Relaxed structures: V2WMoS8

A uniaxial stress strained V2WMoS8 along [1-100]. Positive strain is tensile. The atoms and the rest of the lattice relaxed, so that the only stress is the imposed one.

V2WMoS8 (P-6m2), -2% uniaxial strain along [1-100], spin-polarized, relaxed in PBE+D3(BJ):
{"group": "Amm2", "cell": {"a": 23.735, "b": 3.161, "c": 5.34}, "sites": [["Mo", "2a", 0, 0, 0.6663], ["S", "4c", 0.0663, 0, 0.3313], ["S", "4c", 0.187, 0, 0.6687], ["S", "4c", 0.3121, 0, 0.6687], ["S", "4c", 0.4333, 0, 0.3313], ["V", "4c", 0.2495, 0, 0.3336], ["W", "2b", 0.5, 0, 0.6663]]}

V2WMoS8 (P-6m2), -1% uniaxial strain along [1-100], spin-polarized, relaxed in PBE+D3(BJ):
{"group": "Amm2", "cell": {"a": 23.704, "b": 3.153, "c": 5.394}, "sites": [["Mo", "2a", 0, 0, 0.6665], ["S", "4c", 0.0662, 0, 0.3324], ["S", "4c", 0.187, 0, 0.6677], ["S", "4c", 0.3121, 0, 0.6677], ["S", "4c", 0.4334, 0, 0.3323], ["V", "4c", 0.2495, 0, 0.3335], ["W", "2b", 0.5, 0, 0.6665]]}

V2WMoS8 (P-6m2), +1% uniaxial strain along [1-100], spin-polarized, relaxed in PBE+D3(BJ):
{"group": "Amm2", "cell": {"a": 23.641, "b": 3.139, "c": 5.503}, "sites": [["Mo", "2a", 0, 0, 0.3331], ["S", "4c", 0.066, 0, 0.6657], ["S", "4c", 0.1871, 0, 0.3343], ["S", "4c", 0.312, 0, 0.3343], ["S", "4c", 0.4336, 0, 0.6657], ["V", "4c", 0.2495, 0, 0.6668], ["W", "2b", 0.5, 0, 0.3331]]}

V2WMoS8 (P-6m2), +2% uniaxial strain along [1-100], spin-polarized, relaxed in PBE+D3(BJ):
{"group": "Amm2", "cell": {"a": 23.61, "b": 3.132, "c": 5.558}, "sites": [["Mo", "2a", 0, 0, 0.3329], ["S", "4c", 0.0659, 0, 0.6649], ["S", "4c", 0.1871, 0, 0.3352], ["S", "4c", 0.3119, 0, 0.3352], ["S", "4c", 0.4337, 0, 0.6648], ["V", "4c", 0.2495, 0, 0.667], ["W", "2b", 0.5, 0, 0.3329]]}

V2WMoS8 (P-6m2), +2% uniaxial strain along [1-100], other dimensions held, spin-polarized, relaxed in PBE+D3(BJ):
{"group": "Amm2", "cell": {"a": 23.672, "b": 3.146, "c": 5.558}, "sites": [["Mo", "2a", 0, 0, 0.333], ["S", "4c", 0.0657, 0, 0.6652], ["S", "4c", 0.1873, 0, 0.3349], ["S", "4c", 0.3117, 0, 0.3349], ["S", "4c", 0.4339, 0, 0.6652], ["V", "4c", 0.2495, 0, 0.6669], ["W", "2b", 0.5, 0, 0.333]]}
